Relaxed structures: ZrSnSe4

In ZrSnSe4, one Sn atom in 4 was replaced by Ti, Ga or In. All runs used one cell of 24 atoms, in which the atoms and the lattice relaxed.

ZrSnSe4 (P-3m1), relaxed in PBE+D3(BJ) (VASP):
{"group": "P-3m1", "cell": {"a": 3.792, "c": 12.07}, "sites": [["Se", "2d", "1/3", "2/3", 0.3695], ["Se", "2d", "1/3", "2/3", 0.8668], ["Sn", "1a", 0, 0, 0], ["Zr", "1b", 0, 0, 0.5]]}

Ti substituting for Sn in ZrSnSe4 (P-3m1), 1 in 4, relaxed in r2SCAN+D3(BJ) (VASP):
{"group": "P-3m1", "cell": {"a": 7.567, "c": 12.314}, "sites": [["Se", "2d", "1/3", "2/3", 0.3727], ["Se", "2d", "1/3", "2/3", 0.872], ["Se", "6i", 0.1601, 0.3202, 0.1252], ["Se", "6i", 0.1665, 0.3331, 0.6273], ["Sn", "3e", 0, 0.5, 0], ["Ti", "1a", 0, 0, 0], ["Zr", "1b", 0, 0, 0.5], ["Zr", "3f", 0, 0.5, 0.5]]}

Ti substituting for Sn in ZrSnSe4 (P-3m1), 1 in 4, relaxed in PBE+D3(BJ) (VASP):
{"group": "P-3m1", "cell": {"a": 7.522, "c": 11.954}, "sites": [["Se", "2d", "1/3", "2/3", 0.367], ["Se", "2d", "1/3", "2/3", 0.8647], ["Se", "6i", 0.1586, 0.3172, 0.1309], ["Se", "6i", 0.1665, 0.333, 0.6331], ["Sn", "3e", 0, 0.5, 0], ["Ti", "1a", 0, 0, 0], ["Zr", "1b", 0, 0, 0.5], ["Zr", "3f", 0, 0.5, 0.5]]}

Ga substituting for Sn in ZrSnSe4 (P-3m1), 1 in 4, spin-polarized, relaxed in r2SCAN+D3(BJ) (VASP):
{"group": "P-3m1", "cell": {"a": 7.555, "c": 12.266}, "sites": [["Ga", "1a", 0, 0, 0], ["Se", "2d", "1/3", "2/3", 0.3718], ["Se", "2d", "1/3", "2/3", 0.8697], ["Se", "6i", 0.1623, 0.3245, 0.1258], ["Se", "6i", 0.1666, 0.3332, 0.628], ["Sn", "3e", 0, 0.5, 0], ["Zr", "1b", 0, 0, 0.5], ["Zr", "3f", 0, 0.5, 0.5]]}

Ga substituting for Sn in ZrSnSe4 (P-3m1), 1 in 4, spin-polarized, relaxed in PBE+D3(BJ) (VASP):
{"group": "P-3m1", "cell": {"a": 7.53, "c": 11.894}, "sites": [["Ga", "1a", 0, 0, 0], ["Se", "2d", "1/3", "2/3", 0.3663], ["Se", "2d", "1/3", "2/3", 0.8636], ["Se", "6i", 0.1617, 0.3234, 0.1313], ["Se", "6i", 0.1665, 0.3331, 0.6334], ["Sn", "3e", 0, 0.5, 0], ["Zr", "1b", 0, 0, 0.5], ["Zr", "3f", 0, 0.5, 0.5]]}

In substituting for Sn in ZrSnSe4 (P-3m1), 1 in 4, spin-polarized, relaxed in r2SCAN+D3(BJ) (VASP) (doubtful):
{"group": "P-3m1", "cell": {"a": 7.595, "c": 12.433}, "sites": [["In", "1a", 0, 0, 0], ["Se", "2d", "1/3", "2/3", 0.3747], ["Se", "2d", "1/3", "2/3", 0.8716], ["Se", "6i", 0.1666, 0.3331, 0.6259], ["Se", "6i", 0.1693, 0.3386, 0.1283], ["Sn", "3e", 0, 0.5, 0], ["Zr", "1b", 0, 0, 0.5], ["Zr", "3f", 0, 0.5, 0.5]]}

In substituting for Sn in ZrSnSe4 (P-3m1), 1 in 4, spin-polarized, relaxed in PBE+D3(BJ) (VASP):
{"group": "P-3m1", "cell": {"a": 7.566, "c": 12.064}, "sites": [["In", "1a", 0, 0, 0], ["Se", "2d", "1/3", "2/3", 0.3695], ["Se", "2d", "1/3", "2/3", 0.8654], ["Se", "6i", 0.1665, 0.3331, 0.6312], ["Se", "6i", 0.1689, 0.3379, 0.1341], ["Sn", "3e", 0, 0.5, 0], ["Zr", "1b", 0, 0, 0.5], ["Zr", "3f", 0, 0.5, 0.5]]}
